Relaxed structures: MnFeAl2

Films of MnFeAl2 with (110) faces were cut to different thicknesses. Each has the bulk's composition, and bare surfaces. The in-plane lattice was held at the bulk's, and all atoms relaxed.

MnFeAl2 (Fm-3m), spin-polarized, relaxed in optPBE-vdW (VASP):
{"group": "Fm-3m", "cell": {"a": 5.839}, "sites": [["Al", "8c", 0.25, 0.25, 0.25], ["Fe", "4b", 0, 0, 0.5], ["Mn", "4a", 0, 0, 0]]}

The (110) surface of MnFeAl2 (Fm-3m), 4.1 Å film, spin-polarized, relaxed in PBEsol (our DFT code):
8
Lattice="4.0795 0 0 0 5.7693 0 0 0 15.0397" pbc="T T F"
Al 0 1.393 6.168
Al 0 4.377 6.168
Fe 2.04 0 6.748
Mn 2.04 2.885 6.699
Mn 0 0 8.34
Fe 0 2.885 8.291
Al 2.04 1.492 8.871
Al 2.04 4.277 8.871

The (110) surface of MnFeAl2 (Fm-3m), 4.1 Å film, spin-polarized, relaxed in optPBE-vdW (VASP):
8
Lattice="4.129 0 0 0 5.8393 0 0 0 15.0397" pbc="T T F"
Al 0 1.407 6.141
Al 0 4.432 6.141
Fe 2.065 0 6.723
Mn 2.065 2.92 6.674
Fe 0 2.92 8.317
Mn 0 0 8.366
Al 2.065 1.512 8.899
Al 2.065 4.327 8.899

The (110) surface of MnFeAl2 (Fm-3m), 6.1 Å film, spin-polarized, relaxed in PBEsol (our DFT code):
12
Lattice="4.0795 0 0 0 5.7693 0 0 0 17.0795" pbc="T T F"
Al 0 1.384 6.308
Al 0 4.385 6.308
Mn 2.04 2.885 6.522
Fe 2.04 0 6.577
Mn 0 0 8.54
Al 2.04 1.431 8.54
Fe 0 2.885 8.54
Al 2.04 4.338 8.54
Fe 2.04 0 10.502
Mn 2.04 2.885 10.558
Al 0 1.384 10.771
Al 0 4.385 10.771

The (110) surface of MnFeAl2 (Fm-3m), 6.1 Å film, spin-polarized, relaxed in optPBE-vdW (VASP):
12
Lattice="4.129 0 0 0 5.8393 0 0 0 17.0795" pbc="T T F"
Al 0 1.395 6.243
Al 0 4.444 6.243
Mn 2.065 2.92 6.476
Fe 2.065 0 6.551
Mn 0 0 8.54
Al 2.065 1.46 8.54
Fe 0 2.92 8.54
Al 2.065 4.379 8.54
Fe 2.065 0 10.528
Mn 2.065 2.92 10.604
Al 0 1.395 10.836
Al 0 4.444 10.836

The (110) surface of MnFeAl2 (Fm-3m), 8.2 Å film, spin-polarized, relaxed in PBEsol (our DFT code):
16
Lattice="4.0795 0 0 0 5.7693 0 0 0 19.1192" pbc="T T F"
Al 0 1.429 6.177
Al 0 4.341 6.177
Fe 2.04 0 6.647
Mn 2.04 2.885 6.622
Mn 0 0 8.286
Fe 0 2.885 8.38
Al 2.04 1.456 8.68
Al 2.04 4.313 8.68
Al 0 1.428 10.439
Al 0 4.341 10.439
Fe 2.04 0 10.739
Mn 2.04 2.885 10.833
Mn 0 0 12.497
Fe 0 2.885 12.472
Al 2.04 1.456 12.943
Al 2.04 4.313 12.943

The (110) surface of MnFeAl2 (Fm-3m), 8.2 Å film, spin-polarized, relaxed in optPBE-vdW (VASP):
16
Lattice="4.129 0 0 0 5.8393 0 0 0 19.1192" pbc="T T F"
Al 0 1.45 6.118
Al 0 4.389 6.118
Fe 2.065 0 6.601
Mn 2.065 2.92 6.575
Mn 0 0 8.264
Fe 0 2.92 8.373
Al 2.065 1.478 8.67
Al 2.065 4.361 8.67
Al 0 1.442 10.45
Al 0 4.398 10.45
Fe 2.065 0 10.746
Mn 2.065 2.92 10.855
Mn 0 0 12.544
Fe 0 2.92 12.518
Al 2.065 1.47 13.001
Al 2.065 4.37 13.001
